Relaxed structures: TiCoCuAl

In TiCoCuAl, one Cu atom in 8 was replaced by Ni or Zn. All runs used one cell of 32 atoms, in which the atoms and the lattice relaxed.

TiCoCuAl (F-43m), relaxed in HSE03:
{"group": "F-43m", "cell": {"a": 5.88}, "sites": [["Al", "4b", 0, 0, 0.5], ["Co", "4d", 0.25, 0.25, 0.75], ["Cu", "4c", 0.25, 0.25, 0.25], ["Ti", "4a", 0, 0, 0]]}

Ni substituting for Cu in TiCoCuAl (F-43m), 1 in 8, relaxed in r2SCAN:
{"group": "F-43m", "cell": {"a": 11.741}, "sites": [["Al", "16e", 0.125, 0.125, 0.875], ["Al", "16e", 0.1252, 0.1252, 0.3748], ["Co", "4c", 0.25, 0.25, 0.25], ["Co", "4d", 0.25, 0.25, 0.75], ["Co", "24f", 0, 0, 0.2483], ["Cu", "4b", 0, 0, 0.5], ["Cu", "24g", 0.0003, 0.25, 0.25], ["Ni", "4a", 0, 0, 0], ["Ti", "16e", 0.1243, 0.1243, 0.1243], ["Ti", "16e", 0.125, 0.125, 0.625]]}

Ni substituting for Cu in TiCoCuAl (F-43m), 1 in 8, relaxed in PBEsol:
{"group": "F-43m", "cell": {"a": 11.701}, "sites": [["Al", "16e", 0.1249, 0.1249, 0.8751], ["Al", "16e", 0.1252, 0.1252, 0.3748], ["Co", "4c", 0.25, 0.25, 0.25], ["Co", "4d", 0.25, 0.25, 0.75], ["Co", "24f", 0, 0, 0.2487], ["Cu", "4b", 0, 0, 0.5], ["Cu", "24g", 0.0005, 0.25, 0.25], ["Ni", "4a", 0, 0, 0], ["Ti", "16e", 0.124, 0.124, 0.124], ["Ti", "16e", 0.125, 0.125, 0.625]]}

Ni substituting for Cu in TiCoCuAl (F-43m), 1 in 8, relaxed in HSE06:
{"group": "F-43m", "cell": {"a": 11.729}, "sites": [["Al", "16e", 0.1252, 0.1252, 0.3748], ["Al", "16e", 0.1255, 0.1255, 0.8745], ["Co", "4c", 0.25, 0.25, 0.25], ["Co", "4d", 0.25, 0.25, 0.75], ["Co", "24f", 0, 0, 0.2464], ["Cu", "4b", 0, 0, 0.5], ["Cu", "24g", 0.0001, 0.25, 0.25], ["Ni", "4a", 0, 0, 0], ["Ti", "16e", 0.1251, 0.1251, 0.6251], ["Ti", "16e", 0.1251, 0.1251, 0.1251]]}

Ni substituting for Cu in TiCoCuAl (F-43m), 1 in 8, relaxed in HSE03:
{"group": "F-43m", "cell": {"a": 11.739}, "sites": [["Al", "16e", 0.1253, 0.1253, 0.3747], ["Al", "16e", 0.1254, 0.1254, 0.8746], ["Co", "4c", 0.25, 0.25, 0.25], ["Co", "4d", 0.25, 0.25, 0.75], ["Co", "24f", 0, 0, 0.2468], ["Cu", "4b", 0, 0, 0.5], ["Cu", "24g", 0.0002, 0.25, 0.25], ["Ni", "4a", 0, 0, 0], ["Ti", "16e", 0.1249, 0.1249, 0.1249], ["Ti", "16e", 0.1251, 0.1251, 0.6251]]}

Zn substituting for Cu in TiCoCuAl (F-43m), 1 in 8, relaxed in r2SCAN:
{"group": "F-43m", "cell": {"a": 11.776}, "sites": [["Al", "16e", 0.1247, 0.1247, 0.3753], ["Al", "16e", 0.1263, 0.1263, 0.8737], ["Co", "4c", 0.25, 0.25, 0.25], ["Co", "4d", 0.25, 0.25, 0.75], ["Co", "24f", 0, 0, 0.2491], ["Cu", "4b", 0, 0, 0.5], ["Cu", "24g", 0.0005, 0.25, 0.75], ["Ti", "16e", 0.1248, 0.1248, 0.6248], ["Ti", "16e", 0.1263, 0.1263, 0.1263], ["Zn", "4a", 0, 0, 0]]}

Zn substituting for Cu in TiCoCuAl (F-43m), 1 in 8, relaxed in PBEsol:
{"group": "F-43m", "cell": {"a": 11.735}, "sites": [["Al", "16e", 0.1247, 0.1247, 0.3753], ["Al", "16e", 0.1264, 0.1264, 0.8736], ["Co", "4c", 0.25, 0.25, 0.25], ["Co", "4d", 0.25, 0.25, 0.75], ["Co", "24f", 0, 0, 0.2492], ["Cu", "4b", 0, 0, 0.5], ["Cu", "24g", 0.0005, 0.25, 0.75], ["Ti", "16e", 0.1248, 0.1248, 0.6248], ["Ti", "16e", 0.1263, 0.1263, 0.1263], ["Zn", "4a", 0, 0, 0]]}

Zn substituting for Cu in TiCoCuAl (F-43m), 1 in 8, relaxed in HSE06:
{"group": "F-43m", "cell": {"a": 11.769}, "sites": [["Al", "16e", 0.1246, 0.1246, 0.3754], ["Al", "16e", 0.1265, 0.1265, 0.8735], ["Co", "4c", 0.25, 0.25, 0.25], ["Co", "4d", 0.25, 0.25, 0.75], ["Co", "24f", 0, 0, 0.2488], ["Cu", "4b", 0, 0, 0.5], ["Cu", "24g", 0.0006, 0.25, 0.75], ["Ti", "16e", 0.1246, 0.1246, 0.6246], ["Ti", "16e", 0.1264, 0.1264, 0.1264], ["Zn", "4a", 0, 0, 0]]}

Zn substituting for Cu in TiCoCuAl (F-43m), 1 in 8, relaxed in HSE03:
{"group": "F-43m", "cell": {"a": 11.778}, "sites": [["Al", "16e", 0.1246, 0.1246, 0.3754], ["Al", "16e", 0.1265, 0.1265, 0.8735], ["Co", "4c", 0.25, 0.25, 0.25], ["Co", "4d", 0.25, 0.25, 0.75], ["Co", "24f", 0, 0, 0.2488], ["Cu", "4b", 0, 0, 0.5], ["Cu", "24g", 0.0006, 0.25, 0.75], ["Ti", "16e", 0.1247, 0.1247, 0.6247], ["Ti", "16e", 0.1264, 0.1264, 0.1264], ["Zn", "4a", 0, 0, 0]]}
